Relaxed structures: Mo2RhCo

Superlattices of Mo2RhCo and Mo2IrCo were built with (001) interfaces. Each has n planes of Rh and then n of Ir, and n was varied. Each stands free: its atoms and lattice relaxed, so the two kinds of layer share one in-plane lattice. The two pure crystals are given unstrained, in the same structure.

Mo2RhCo (I4/mmm), relaxed in PBEsol (our DFT code):
{"group": "I4/mmm", "cell": {"a": 3.759, "c": 7.598}, "sites": [["Co", "2a", 0, 0, 0], ["Mo", "4d", 0, 0.5, 0.25], ["Rh", "2b", 0, 0, 0.5]]}

Mo2RhCo (I4/mmm), relaxed in N12 (VASP):
{"group": "I4/mmm", "cell": {"a": 3.769, "c": 7.625}, "sites": [["Co", "2a", 0, 0, 0], ["Mo", "4d", 0, 0.5, 0.25], ["Rh", "2b", 0, 0, 0.5]]}

Mo2RhCo (I4/mmm), relaxed in r2SCAN+rVV10 (our DFT code):
{"group": "I4/mmm", "cell": {"a": 3.766, "c": 7.623}, "sites": [["Co", "2a", 0, 0, 0], ["Mo", "4d", 0, 0.5, 0.25], ["Rh", "2b", 0, 0, 0.5]]}

Mo2RhCo (I4/mmm), relaxed in HSE06 (our DFT code):
{"group": "I4/mmm", "cell": {"a": 3.749, "c": 7.629}, "sites": [["Co", "2a", 0, 0, 0], ["Mo", "4d", 0, 0.5, 0.25], ["Rh", "2b", 0, 0, 0.5]]}

Mo4IrRhCo2 (P4/mmm), 1 + 1 superlattice, relaxed in PBEsol (our DFT code):
{"group": "P4/mmm", "cell": {"a": 3.765, "c": 7.62}, "sites": [["Co", "1a", 0, 0, 0], ["Co", "1d", 0.5, 0.5, 0.5], ["Ir", "1c", 0.5, 0.5, 0], ["Mo", "4i", 0, 0.5, 0.2506], ["Rh", "1b", 0, 0, 0.5]]}

Mo4IrRhCo2 (P4/mmm), 1 + 1 superlattice, relaxed in N12 (VASP):
{"group": "P4/mmm", "cell": {"a": 3.775, "c": 7.634}, "sites": [["Co", "1a", 0, 0, 0], ["Co", "1d", 0.5, 0.5, 0.5], ["Ir", "1c", 0.5, 0.5, 0], ["Mo", "4i", 0, 0.5, 0.2501], ["Rh", "1b", 0, 0, 0.5]]}

Mo4IrRhCo2 (P4/mmm), 1 + 1 superlattice, relaxed in r2SCAN+rVV10 (our DFT code):
{"group": "P4/mmm", "cell": {"a": 3.772, "c": 7.643}, "sites": [["Co", "1a", 0, 0, 0], ["Co", "1d", 0.5, 0.5, 0.5], ["Ir", "1c", 0.5, 0.5, 0], ["Mo", "4i", 0, 0.5, 0.2506], ["Rh", "1b", 0, 0, 0.5]]}

Mo4IrRhCo2 (P4/mmm), 1 + 1 superlattice, relaxed in HSE06 (our DFT code):
{"group": "P4/mmm", "cell": {"a": 3.757, "c": 7.645}, "sites": [["Co", "1a", 0, 0, 0], ["Co", "1d", 0.5, 0.5, 0.5], ["Ir", "1c", 0.5, 0.5, 0], ["Mo", "4i", 0, 0.5, 0.2506], ["Rh", "1b", 0, 0, 0.5]]}

Mo4IrRhCo2 (P4/nmm), 2 + 2 superlattice, relaxed in PBEsol (our DFT code):
{"group": "P4/nmm", "origin": 2, "cell": {"a": 3.767, "c": 15.221}, "sites": [["Co", "2c", 0.25, 0.25, 0.1258], ["Co", "2c", 0.25, 0.25, 0.6242], ["Ir", "2c", 0.25, 0.25, 0.8748], ["Mo", "2a", 0.25, 0.75, 0], ["Mo", "2b", 0.25, 0.75, 0.5], ["Mo", "4f", 0.25, 0.75, 0.2507], ["Rh", "2c", 0.25, 0.25, 0.3752]]}

Mo4IrRhCo2 (P4/nmm), 2 + 2 superlattice, relaxed in N12 (VASP):
{"group": "P4/nmm", "origin": 2, "cell": {"a": 3.778, "c": 15.247}, "sites": [["Co", "2c", 0.25, 0.25, 0.1257], ["Co", "2c", 0.25, 0.25, 0.6243], ["Ir", "2c", 0.25, 0.25, 0.875], ["Mo", "2a", 0.25, 0.75, 0], ["Mo", "2b", 0.25, 0.75, 0.5], ["Mo", "4f", 0.25, 0.75, 0.2502], ["Rh", "2c", 0.25, 0.25, 0.375]]}

Mo4IrRhCo2 (P4/nmm), 2 + 2 superlattice, relaxed in r2SCAN+rVV10 (our DFT code):
{"group": "P4/nmm", "origin": 2, "cell": {"a": 3.773, "c": 15.27}, "sites": [["Co", "2c", 0.25, 0.25, 0.1258], ["Co", "2c", 0.25, 0.25, 0.6242], ["Ir", "2c", 0.25, 0.25, 0.8749], ["Mo", "2a", 0.25, 0.75, 0], ["Mo", "2b", 0.25, 0.75, 0.5], ["Mo", "4f", 0.25, 0.75, 0.2506], ["Rh", "2c", 0.25, 0.25, 0.3751]]}

Mo4IrRhCo2 (P4/nmm), 2 + 2 superlattice, relaxed in HSE06 (our DFT code):
{"group": "P4/nmm", "origin": 2, "cell": {"a": 3.761, "c": 15.246}, "sites": [["Co", "2c", 0.25, 0.25, 0.126], ["Co", "2c", 0.25, 0.25, 0.624], ["Ir", "2c", 0.25, 0.25, 0.8749], ["Mo", "2a", 0.25, 0.75, 0], ["Mo", "2b", 0.25, 0.75, 0.5], ["Mo", "4f", 0.25, 0.75, 0.2506], ["Rh", "2c", 0.25, 0.25, 0.3751]]}

Mo2IrCo (I4/mmm), relaxed in PBEsol (our DFT code):
{"group": "I4/mmm", "cell": {"a": 3.773, "c": 7.63}, "sites": [["Co", "2a", 0, 0, 0], ["Ir", "2b", 0, 0, 0.5], ["Mo", "4d", 0, 0.5, 0.25]]}

Mo2IrCo (I4/mmm), relaxed in N12 (VASP):
{"group": "I4/mmm", "cell": {"a": 3.785, "c": 7.631}, "sites": [["Co", "2a", 0, 0, 0], ["Ir", "2b", 0, 0, 0.5], ["Mo", "4d", 0, 0.5, 0.25]]}

Mo2IrCo (I4/mmm), relaxed in r2SCAN+rVV10 (our DFT code):
{"group": "I4/mmm", "cell": {"a": 3.78, "c": 7.653}, "sites": [["Co", "2a", 0, 0, 0], ["Ir", "2b", 0, 0, 0.5], ["Mo", "4d", 0, 0.5, 0.25]]}

Mo2IrCo (I4/mmm), relaxed in HSE06 (our DFT code):
{"group": "I4/mmm", "cell": {"a": 3.77, "c": 7.636}, "sites": [["Co", "2a", 0, 0, 0], ["Ir", "2b", 0, 0, 0.5], ["Mo", "4d", 0, 0.5, 0.25]]}
